Relaxed structures: PbAl2ZrO6

Hydrostatic pressure was applied to PbAl2ZrO6. The atoms and the lattice relaxed at each pressure.

PbAl2ZrO6 (P4/mmm), at 4 GPa, relaxed in PBEsol (GPAW):
{"group": "P4/mmm", "cell": {"a": 3.672, "c": 7.416}, "sites": [["Al", "2g", 0, 0, 0.2544], ["O", "1a", 0, 0, 0], ["O", "1b", 0, 0, 0.5], ["O", "4i", 0, 0.5, 0.2857], ["Pb", "1c", 0.5, 0.5, 0], ["Zr", "1d", 0.5, 0.5, 0.5]]}

PbAl2ZrO6 (P4/mmm), at 8 GPa, relaxed in PBEsol (GPAW):
{"group": "P4/mmm", "cell": {"a": 3.652, "c": 7.371}, "sites": [["Al", "2g", 0, 0, 0.2538], ["O", "1a", 0, 0, 0], ["O", "1b", 0, 0, 0.5], ["O", "4i", 0, 0.5, 0.2852], ["Pb", "1c", 0.5, 0.5, 0], ["Zr", "1d", 0.5, 0.5, 0.5]]}

PbAl2ZrO6 (P4/mmm), at 12 GPa, relaxed in PBEsol (GPAW):
{"group": "P4/mmm", "cell": {"a": 3.633, "c": 7.329}, "sites": [["Al", "2g", 0, 0, 0.2533], ["O", "1a", 0, 0, 0], ["O", "1b", 0, 0, 0.5], ["O", "4i", 0, 0.5, 0.2847], ["Pb", "1c", 0.5, 0.5, 0], ["Zr", "1d", 0.5, 0.5, 0.5]]}

PbAl2ZrO6 (P4/mmm), at 16 GPa, relaxed in PBEsol (GPAW):
{"group": "P4/mmm", "cell": {"a": 3.616, "c": 7.291}, "sites": [["Al", "2g", 0, 0, 0.2528], ["O", "1a", 0, 0, 0], ["O", "1b", 0, 0, 0.5], ["O", "4i", 0, 0.5, 0.2843], ["Pb", "1c", 0.5, 0.5, 0], ["Zr", "1d", 0.5, 0.5, 0.5]]}
